Relaxed structures: InGaAs2

One point defect at a time was put into InGaAs2: Ga vacancy; As vacancy (next to 1 Ga and 3 In); Ga-on-In antisite. The perfect cell has 28 atoms. Its lattice was held, and the atoms relaxed.

A neutral Ga vacancy in InGaAs2 (R3m), 28-atom cell, relaxed in PBEsol (GPAW):
{"group": "R3", "cell": {"a": 11.007, "c": 20.436}, "sites": [["As", "3a", 0, 0, 0.0945], ["As", "3a", 0, 0, 0.6304], ["As", "9b", 0.0436, 0.8081, 0.2954], ["As", "9b", 0.0467, 0.8094, 0.7873], ["As", "9b", 0.1423, 0.4263, 0.1209], ["As", "9b", 0.1547, 0.4442, 0.636], ["Ga", "9b", 0.0541, 0.8115, 0.665], ["Ga", "9b", 0.1349, 0.4251, 0.9989], ["In", "3a", 0, 0, 0.5019], ["In", "9b", 0.0425, 0.8201, 0.1645], ["In", "9b", 0.1424, 0.4286, 0.5064]]}

A neutral As vacancy (next to 1 Ga and 3 In) in InGaAs2 (R3m), 28-atom cell, relaxed in PBEsol (GPAW):
{"group": "R3", "cell": {"a": 11.007, "c": 20.436}, "sites": [["As", "3a", 0, 0, 0.6321], ["As", "9b", 0.0487, 0.8136, 0.2958], ["As", "9b", 0.0601, 0.8062, 0.7884], ["As", "9b", 0.1389, 0.425, 0.6289], ["As", "9b", 0.1469, 0.4158, 0.1241], ["Ga", "3a", 0, 0, 0.9797], ["Ga", "9b", 0.0458, 0.8063, 0.6673], ["Ga", "9b", 0.1473, 0.4315, 0.0037], ["In", "3a", 0, 0, 0.5027], ["In", "9b", 0.0352, 0.849, 0.1661], ["In", "9b", 0.1474, 0.4228, 0.4975]]}

A neutral Ga-on-In antisite in InGaAs2 (R3m), 28-atom cell, relaxed in PBEsol (GPAW):
{"group": "R3", "cell": {"a": 11.007, "c": 20.436}, "sites": [["As", "3a", 0, 0, 0.48], ["As", "3a", 0, 0, 0.9779], ["As", "9b", 0.0471, 0.8089, 0.1527], ["As", "9b", 0.0498, 0.8123, 0.6433], ["As", "9b", 0.1414, 0.4285, 0.4874], ["As", "9b", 0.1514, 0.4401, 0.9795], ["Ga", "3a", 0, 0, 0.357], ["Ga", "3a", 0, 0, 0.8576], ["Ga", "9b", 0.0476, 0.8112, 0.5224], ["Ga", "9b", 0.1443, 0.4311, 0.8583], ["In", "9b", 0.0495, 0.8085, 0.0237], ["In", "9b", 0.1428, 0.4258, 0.3584]]}
